Crystal record: TlAu7O4 (C2/m)

This crystal was derived from InCu7O4 (C2/m; itself made from Cu2O by substitution) by replacing Cu by Au, then replacing In by Tl.

VASP relaxed the cell in PBE, with PBE PAW potentials (O, Au, Tl_d), a 520 eV cutoff, Gaussian smearing of 0.02 eV. That geometry also served for the hybrid PBEsol0 (our DFT code). A copy was also relaxed with the machine-learned potential SevenNet-l3i5.

Computing times, on virtual CPUs of a shared Intel Xeon (Granite Rapids) server
Method | k-points | One run
PBE (VASP) | 5×5×3 | not given
r2SCAN (our DFT code) | 5×5×3 | 55 s on 1 CPU
PBEsol0 (our DFT code) | 3×3×2 | 3.4 min on 2 CPUs
SevenNet-l3i5 | n/a | under 1 s on 1 CPU
One run is the wall time to compute the 12-atom cell from scratch, at fixed geometry with those k-points, plus any analysis of its bands, orbitals and charges, which differs between methods.

The PBEsol0 k-mesh misses a band edge, which was reached by a step of 0.61 eV along the PBE bands. Spin-orbit coupling is left out of the properties listed below, though the crystal holds Tl.

data_TlAu7O4
_symmetry_space_group_name_H-M 'C2/m'
_symmetry_Int_Tables_number 12
_cell_length_a 7.091
_cell_length_b 6.655
_cell_length_c 10.182
_cell_angle_alpha 90
_cell_angle_beta 99.67
_cell_angle_gamma 90
loop_
_atom_site_label
_atom_site_fract_x
_atom_site_fract_y
_atom_site_fract_z
O1 0.222 0 0.654
O2 0.2756 0 0.1106
Au1 0 0 0.5
Au2 0.2833 0.2548 0.2278
Au3 0 0.5 0
Au4 0 0 0
Tl1 0 0.5 0.5

At 0 K, SevenNet-l3i5 finds a vibration that is very soft or unstable.

Property | Method and value
Band gap (eV) | PBE gives 0.68, PBEsol0 gives 2.44
Formation energy (eV/atom) | PBE gives −0.053, SevenNet-l3i5 gives −0.115
Volume per atom (Å³) | PBE gives 19.73, SevenNet-l3i5 gives 19.04
Bulk modulus (GPa) | SevenNet-l3i5 gives 57

In PBE the gap is nearly direct.